Relaxed structures: Ir4Ni

Biaxial strain was applied to Ir4Ni in the (0001) plane. Positive strain is tensile. Indices refer to the conventional cell of the ordered crystal (R-3m). On the cubic axes of the simpler crystal in which Ni and Ir aren't told apart, (0001) is of the type {111}. The atoms and the rest of the lattice relaxed, so that the only stress is the imposed one.

Ir4Ni (R-3m), relaxed in BEEF-vdW (VASP):
{"group": "R-3m", "cell": {"a": 2.726, "c": 32.699}, "sites": [["Ir", "6c", 0, 0, 0.2011], ["Ir", "6c", 0, 0, 0.397], ["Ni", "3a", 0, 0, 0]]}

Ir4Ni (R-3m), -1% biaxial strain in the (0001) plane, relaxed in r2SCAN (our DFT code):
{"group": "R-3m", "cell": {"a": 2.672, "c": 32.47}, "sites": [["Ir", "6c", 0, 0, 0.2012], ["Ir", "6c", 0, 0, 0.3966], ["Ni", "3a", 0, 0, 0]]}

Ir4Ni (R-3m), -1% biaxial strain in the (0001) plane, relaxed in PBEsol (our DFT code):
{"group": "R-3m", "cell": {"a": 2.661, "c": 32.384}, "sites": [["Ir", "6c", 0, 0, 0.2012], ["Ir", "6c", 0, 0, 0.3968], ["Ni", "3a", 0, 0, 0]]}

Ir4Ni (R-3m), -1% biaxial strain in the (0001) plane, relaxed in r2SCAN+rVV10 (our DFT code):
{"group": "R-3m", "cell": {"a": 2.664, "c": 32.369}, "sites": [["Ir", "6c", 0, 0, 0.2012], ["Ir", "6c", 0, 0, 0.3966], ["Ni", "3a", 0, 0, 0]]}

Ir4Ni (R-3m), -1% biaxial strain in the (0001) plane, relaxed in HSE06 (our DFT code):
{"group": "R-3m", "cell": {"a": 2.66, "c": 32.333}, "sites": [["Ir", "6c", 0, 0, 0.2013], ["Ir", "6c", 0, 0, 0.3964], ["Ni", "3a", 0, 0, 0]]}

Ir4Ni (R-3m), -2% biaxial strain in the (0001) plane, relaxed in r2SCAN (our DFT code):
{"group": "R-3m", "cell": {"a": 2.645, "c": 32.666}, "sites": [["Ir", "6c", 0, 0, 0.2012], ["Ir", "6c", 0, 0, 0.3966], ["Ni", "3a", 0, 0, 0]]}

Ir4Ni (R-3m), -2% biaxial strain in the (0001) plane, relaxed in PBEsol (our DFT code):
{"group": "R-3m", "cell": {"a": 2.634, "c": 32.578}, "sites": [["Ir", "6c", 0, 0, 0.2012], ["Ir", "6c", 0, 0, 0.3969], ["Ni", "3a", 0, 0, 0]]}

Ir4Ni (R-3m), -2% biaxial strain in the (0001) plane, relaxed in r2SCAN+rVV10 (our DFT code):
{"group": "R-3m", "cell": {"a": 2.637, "c": 32.563}, "sites": [["Ir", "6c", 0, 0, 0.2012], ["Ir", "6c", 0, 0, 0.3966], ["Ni", "3a", 0, 0, 0]]}

Ir4Ni (R-3m), -2% biaxial strain in the (0001) plane, relaxed in HSE06 (our DFT code):
{"group": "R-3m", "cell": {"a": 2.633, "c": 32.514}, "sites": [["Ir", "6c", 0, 0, 0.2013], ["Ir", "6c", 0, 0, 0.3964], ["Ni", "3a", 0, 0, 0]]}

Ir4Ni (R-3m), -3% biaxial strain in the (0001) plane, relaxed in r2SCAN (our DFT code):
{"group": "R-3m", "cell": {"a": 2.618, "c": 32.871}, "sites": [["Ir", "6c", 0, 0, 0.2012], ["Ir", "6c", 0, 0, 0.3966], ["Ni", "3a", 0, 0, 0]]}

Ir4Ni (R-3m), -3% biaxial strain in the (0001) plane, relaxed in PBEsol (our DFT code):
{"group": "R-3m", "cell": {"a": 2.607, "c": 32.781}, "sites": [["Ir", "6c", 0, 0, 0.2012], ["Ir", "6c", 0, 0, 0.3969], ["Ni", "3a", 0, 0, 0]]}

Ir4Ni (R-3m), -3% biaxial strain in the (0001) plane, relaxed in BEEF-vdW (VASP):
{"group": "R-3m", "cell": {"a": 2.645, "c": 33.276}, "sites": [["Ir", "6c", 0, 0, 0.2011], ["Ir", "6c", 0, 0, 0.397], ["Ni", "3a", 0, 0, 0]]}

Ir4Ni (R-3m), -3% biaxial strain in the (0001) plane, relaxed in r2SCAN+rVV10 (our DFT code):
{"group": "R-3m", "cell": {"a": 2.61, "c": 32.765}, "sites": [["Ir", "6c", 0, 0, 0.2012], ["Ir", "6c", 0, 0, 0.3966], ["Ni", "3a", 0, 0, 0]]}

Ir4Ni (R-3m), -3% biaxial strain in the (0001) plane, relaxed in HSE06 (our DFT code):
{"group": "R-3m", "cell": {"a": 2.606, "c": 32.694}, "sites": [["Ir", "6c", 0, 0, 0.2013], ["Ir", "6c", 0, 0, 0.3965], ["Ni", "3a", 0, 0, 0]]}

Ir4Ni (R-3m), -3% biaxial strain in the (0001) plane, other dimensions held, relaxed in r2SCAN (our DFT code):
{"group": "R-3m", "cell": {"a": 2.618, "c": 32.281}, "sites": [["Ir", "6c", 0, 0, 0.2013], ["Ir", "6c", 0, 0, 0.3964], ["Ni", "3a", 0, 0, 0]]}

Ir4Ni (R-3m), -3% biaxial strain in the (0001) plane, other dimensions held, relaxed in PBEsol (our DFT code):
{"group": "R-3m", "cell": {"a": 2.607, "c": 32.197}, "sites": [["Ir", "6c", 0, 0, 0.2013], ["Ir", "6c", 0, 0, 0.3966], ["Ni", "3a", 0, 0, 0]]}

Ir4Ni (R-3m), -3% biaxial strain in the (0001) plane, other dimensions held, relaxed in r2SCAN+rVV10 (our DFT code):
{"group": "R-3m", "cell": {"a": 2.61, "c": 32.184}, "sites": [["Ir", "6c", 0, 0, 0.2013], ["Ir", "6c", 0, 0, 0.3964], ["Ni", "3a", 0, 0, 0]]}

Ir4Ni (R-3m), -3% biaxial strain in the (0001) plane, other dimensions held, relaxed in HSE06 (our DFT code):
{"group": "R-3m", "cell": {"a": 2.606, "c": 32.15}, "sites": [["Ir", "6c", 0, 0, 0.2013], ["Ir", "6c", 0, 0, 0.3962], ["Ni", "3a", 0, 0, 0]]}
